Orthorhombic Gd2Co3Si5 from first principles

The starting structure is that of Ce2Co3Ge5 (Ima2), with Ce replaced by Gd, and Ge replaced by Si.

VASP relaxed the atoms and the lattice in PBE+U, with PBE PAW potentials (Si, Co, Gd), a 520 eV cutoff, Gaussian smearing of 0.1 eV, U = 6 eV on Gd f and 5×5×5 k-points along the computed cell's own vectors. The spins are collinear and spin–orbit coupling is left out, so no moment has an orbital part. An atom's moment is the part within a sphere round it, so the atoms' moments needn't add up to the cell's. In a test, a search of spin orders like the one below ended with antiparallel spins for three in four known antiferromagnets, and with parallel ones for seven in eight ferromagnets.

Computing times, on virtual CPUs of a shared server
Method | k-points | Work | Runs | Total CPU time
PBE+U (VASP) | 5×5×5 | 1 cell of 20 atoms, relaxed | 5 | 26 h
A total includes any relaxation, mostly from another method's geometry, and further runs for band edges, spin states, other properties or references, whose cells and meshes can differ.

The PBE+U formation energy is against the pure elements, each relaxed by the same method, and has no fitted corrections. In a test on known compounds, such values lay typically 0.05 eV per atom from measured enthalpies, and over 0.18 in one case of ten. It doesn't show whether the crystal is stable against other compounds.

The crystal is orthorhombic (Ibam). Its 20-atom cell in JSON:
{"lattice_angstrom": [[-2.7865, 5.677, 4.7759], [2.7865, -5.677, 4.7759], [2.7865, 5.677, -4.7759]], "species": ["Si", "Si", "Si", "Si", "Si", "Si", "Si", "Si", "Si", "Si", "Co", "Co", "Co", "Co", "Co", "Co", "Gd", "Gd", "Gd", "Gd"], "fractional": [[0.25, 0.75, 0.5], [0.25, 0.25, 0.0], [0.9767, 0.25, 0.7267], [0.5232, 0.25, 0.2733], [0.5232, 0.75, 0.7733], [0.9767, 0.75, 0.2267], [0.8063, 0.1569, 0.1493], [0.6937, 0.843, 0.3507], [0.4923, 0.343, 0.6493], [0.0076, 0.6569, 0.8507], [0.75, 0.25, 0.5], [0.75, 0.75, 0.0], [0.0048, 0.3925, 0.1123], [0.4951, 0.6074, 0.3877], [0.2197, 0.1074, 0.6123], [0.2802, 0.8925, 0.8877], [0.6178, 0.2342, 0.8836], [0.8822, 0.7658, 0.6164], [0.1494, 0.2658, 0.3836], [0.3505, 0.7342, 0.1164]]}

Spin moments in μB, in the same order of atoms:
PBE+U: −0.01 −0.01 −0.01 −0.01 −0.01 −0.01 −0.01 −0.01 −0.01 −0.01 0.31 0.31 0.00 0.00 0.00 0.00 6.89 6.89 6.89 6.89

Property | Method and value
Net spin moment of the 20-atom cell | PBE+U gives 29.15 μB
Formation energy | PBE+U gives −0.737 eV/atom
Volume | PBE+U gives 15.11 Å³ per atom

In PBE+U the state given has parallel spins, and no gap or one of under 0.1 eV. Its spins started with sizes of 2.5 μB on Co and 7 μB on Gd. The crystal was first relaxed from a start with the spin of Gd opposed to those of the 3d metals, and two other patterns of signs were then tried at that geometry. The first state is the one given. The nearest other had antiparallel spins that don't cancel, with a net moment of 27.75 μB for this cell, and lay within 1 meV per atom of Gd of it, above or below. So small a difference leaves the true order open. The relaxation kept the symmetry of the atoms and their starting spins. Any distortions of under 0.02 Å were then averaged out. The crystal started in the space group Ima2 and ended in Ibam.